Crystal record: SrH2PbO2Br2 (Cm)

The starting structure is a calculated one from the Open Quantum Materials Database.

Method
The geometry is from HSE06 (our DFT code, 420 eV cutoff) under symmetry constraints. Single-point runs followed with RPA@r2SCAN (VASP). Values from r2SCAN (our DFT code) follow a separate relaxation.

Computing times, on virtual CPUs of a shared AMD EPYC server
Method | k-points | One run
HSE06 (our DFT code) | 7×7×4 | 1.9 min on 2 CPUs
r2SCAN (our DFT code) | 7×7×4 | 79 s on 1 CPU
LAK (VASP) | 7×7×4 | not given
rMS-RPBEl (VASP) | 7×7×4 | not given
HSE03 (our DFT code) | 4×4×2 | 73 s on 1 CPU
RPA@r2SCAN (VASP) | n/a | not given
HSE06+BSE (VASP) | 6×6×4 | not given
One run is the wall time to compute the 8-atom cell from scratch, at fixed geometry with those k-points, plus any analysis of its bands, orbitals and charges, which differs between methods. Semilocal runs correct the energies, forces and stresses of HSE03 (our DFT code) for a coarse k-mesh, and a single run's time leaves them out. The time of a method with +BSE in its name includes its semilocal bands and screening, but not the run whose gap it borrows. The RPA's time for a cell covers about twenty starts of its program, on the primitive cell and several k-meshes, which count as one run.

Spin-orbit coupling is left out of the properties listed below, though the crystal holds Pb. The formation energy's elemental references include the Br2 molecule. The RPA's numerical error is about 5 meV per atom in a crystal with a clear gap and 15 in one without, or at times three times that, so it doesn't resolve smaller differences.

Structure
The crystal is monoclinic (Cm). Its primitive cell in POSCAR format:
SrH2PbO2Br2
1.0
5.8108 -2.045 0.0646
5.8108 2.045 0.0646
-3.5107 0 6.6789
H O Br Sr Pb
2 2 2 1 1
Direct
0.0374 0.0374 0.6044
0.3002 0.3002 0.8383
0.3796 0.3796 0.8271
0.9681 0.9681 0.6409
0.5849 0.5849 0.3837
0.7314 0.7314 0.0409
0.003 0.003 0.9958
0.3519 0.3519 0.5015

Properties
Band gap (eV): HSE06 gives 4.24, r2SCAN gives 3.68
Formation energy (eV/atom): HSE06 gives −1.626, r2SCAN gives −1.743, RPA@r2SCAN gives −1.714
Volume per atom (Å³): HSE06 gives 19.96, r2SCAN gives 19.55
Harmonic-mean electron mass (m_e): r2SCAN gives 0.584

In HSE06 the gap is nearly direct. Local-orbital PBEsol+D3(BJ) in the program SIESTA disagrees on the volume per atom, giving 17.73 Å³. rMS-RPBEl in the program VASP disagrees on the harmonic-mean electron mass, giving 0.758 m_e. Excitons were added by the Bethe-Salpeter equation (HSE06+BSE, in VASP), on PBEsol bands moved rigidly to the gap of HSE06. In tests, such excitons' binding energies lay up to 35% above those of published calculations. The ions are held still. In a polar crystal their screening weakens the real binding, at times severalfold if it is well under 1 eV. The equation's k-mesh and limited bands can put its refractive index 5% off, or 10% near the absorption edge. HSE06's gap is often 1 to 3 eV too narrow in a wide-gap crystal, and about 1 eV in a thin film, which puts the excitons too low by as much, and an index up to 15% too high. In HSE06+BSE, the lowest direct exciton's binding energy is 0.58 eV, the lowest bright exciton's energy is 3.68 eV and the mean refractive index at 589 nm is 2.23. The binding energy counts from the smallest direct gap, and that exciton is bright.

Stability
At 0 K, HSE06 finds no imaginary vibration at the zone centre.